Cubic Pt2MnO4 from first principles

The starting structure is that of CdRh2O4 (Fd-3m), with Cd replaced by Mn, and Rh replaced by Pt.

VASP relaxed the atoms and the lattice in PBE+U, with PBE PAW potentials (O, Mn_pv, Pt), a 520 eV cutoff, Gaussian smearing of 0.05 eV, U = 3.9 eV on Mn d and 5×5×5 k-points along the computed cell's own vectors. r2SCAN was run once at that geometry, with no U, from the same starting spins. The spins are collinear and spin–orbit coupling is left out, so no moment has an orbital part. An atom's moment is the part within a sphere round it, so the atoms' moments needn't add up to the cell's. In a test, such moments on V to Ni lay typically 0.2 to 0.4 μB from measured ordered moments. In a test, a search of spin orders like the one below ended with antiparallel spins for three in four known antiferromagnets, and with parallel ones for seven in eight ferromagnets.

Computing times, on virtual CPUs of a shared Intel Xeon server
Method | k-points | Work | Runs | Total CPU time
PBE+U (VASP) | 5×5×5 | 1 cell of 14 atoms, relaxed | 6 | 2.2 h
r2SCAN (VASP) | 5×5×5 | 1 cell of 14 atoms, fixed geometry | 1 | 10 min
A total includes any relaxation, mostly from another method's geometry, and further runs for band edges, spin states, other properties or references, whose cells and meshes can differ.

A machine-learned potential finds that the relaxed structure, once disturbed, distorts and gains about 263 meV per atom or more. In a metal, r2SCAN tends to overstate moments. The PBE+U formation energy is against the pure elements, each relaxed by the same method but with no U on Mn. It includes the fitted corrections of Wang et al. (2021) that the Materials Project uses: −0.687 eV for each O and −1.668 eV for each Mn. In a test on known compounds, such values lay typically 0.05 eV per atom from measured enthalpies, and over 0.18 in one case of ten. It doesn't show whether the crystal is stable against other compounds.

The crystal is cubic (Fd-3m). Its 14-atom cell in fractional coordinates:
a, b, c = 6.379, 6.379, 6.379 Å; α, β, γ = 60°, 60°, 60°
O 0.862 0.862 0.4141
O 0.862 0.4141 0.862
O 0.4141 0.862 0.862
O 0.862 0.862 0.862
O 0.388 0.388 0.8359
O 0.388 0.8359 0.388
O 0.8359 0.388 0.388
O 0.388 0.388 0.388
Mn 0.25 0.25 0.25
Mn 0 0 0
Pt 0.625 0.625 0.125
Pt 0.625 0.125 0.625
Pt 0.125 0.625 0.625
Pt 0.625 0.625 0.625

Spin moments in μB, in the same order of atoms:
PBE+U: −0.07 −0.07 −0.07 −0.07 −0.07 −0.07 −0.07 −0.07 4.55 4.55 −0.36 −0.36 −0.36 −0.36
r2SCAN: −0.08 −0.08 −0.08 −0.08 −0.08 −0.08 −0.08 −0.08 4.38 4.38 −0.59 −0.59 −0.59 −0.59

Net spin moment of the 14-atom cell: PBE+U gives 7.38 μB, r2SCAN gives 6.05 μB
Formation energy: PBE+U gives −0.901 eV/atom
Volume: PBE+U gives 13.11 Å³ per atom

In PBE+U the state given has antiparallel spins that don't cancel, and no gap or one of under 0.1 eV. Its spins started with sizes of 5 μB on Mn. The crystal was first relaxed from a start with parallel spins, and two other patterns of signs were then tried at that geometry. The first state is the one given. The nearest other had antiparallel spins that cancel, and lay 39 meV per atom of Mn above it. An order that wasn't tried may lie lower. The relaxation kept the symmetry of the atoms and their starting spins. Any distortions of under 0.02 Å were then averaged out. r2SCAN reached another spin state than PBE+U did.